Trigonal AuGeP from first principles

This crystal was derived from AuSnAs (P3m1) by replacing Sn by Ge, then replacing As by P.

Structure relaxed by PBEsol in our DFT code. Relaxed separately: the hybrid HSE06 (our DFT code), the machine-learned potential PET-OMat-S and r2SCAN (our DFT code).

Computing times, on virtual CPUs of a shared AMD EPYC server
Method | k-points | One run
PBEsol (our DFT code) | 13×13×8 | 45 s on 1 CPU
r2SCAN (our DFT code) | 13×13×8 | 23 s on 1 CPU
HSE06 (our DFT code) | 11×11×7 | 38 s on 4 CPUs
RPA@r2SCAN (VASP) | n/a | not given
PET-OMat-S | n/a | under 1 s on 1 CPU
One run is the wall time to compute the 3-atom cell from scratch, at fixed geometry with those k-points, plus any analysis of its bands, orbitals and charges, which differs between methods. The RPA's time for a cell covers about twenty starts of its program, on the primitive cell and several k-meshes, which count as one run.

PBEsol: This metal's phonons change too much with the k-mesh or smearing to give. The formation energy's elemental references include orthorhombic P. The Fermi velocity is from interpolated bands, which at times puts it 10 to 20% too low. HSE06 tends to make a metal's bands too wide and its moments too large, so a GGA is often nearer to measurement. The density of states is a broadened average over interpolated bands, and can be 20% or more from the value at the Fermi level itself.

The crystal is trigonal (P3m1). Its primitive cell in extended XYZ format, in Å:
3
Lattice="3.5856 0 0 -1.7928 3.1053 0 0 0 4.636" pbc="T T T"
P 1.793 1.035 3.124
Ge 0 2.07 1.745
Au 0 0 0.033

At 0 K, PBEsol finds no imaginary vibration at the zone centre. In PBEsol it is unstable against its elements. The RPA's numerical error is about 5 meV per atom in a crystal with a clear gap and 15 in one without, or at times three times that, so it doesn't resolve smaller differences. In RPA@r2SCAN (VASP), at the PBEsol geometry and so with some strain energy, this crystal's formation energy from the elements is 0.200 eV/atom.

Property | PBEsol | HSE06 | PET-OMat-S | r2SCAN
Formation energy (eV/atom) | 0.043 | 0.175 | 0.094 | 0.134
Volume per atom (Å³) | 17.21 | 17.57 | 17.94 | 17.65
Bulk modulus (GPa) | 111 | 102 | 98 | 104
Density of states at E_F (states/eV per atom) | 0.40 | 0.29 | n/a | 0.35
Shear modulus (GPa) | 39 | 24 | 27 | 31
Debye temperature from elasticity (K) | 260 | 205 | 219 | 232
Mean Fermi velocity (10⁵ m/s) | 9.8 | 11.5 | n/a | 10.5

It has no band gap in PBEsol. It has none in HSE06 either. TM in the program VASP has no result, as its relaxation didn't settle in 14 steps.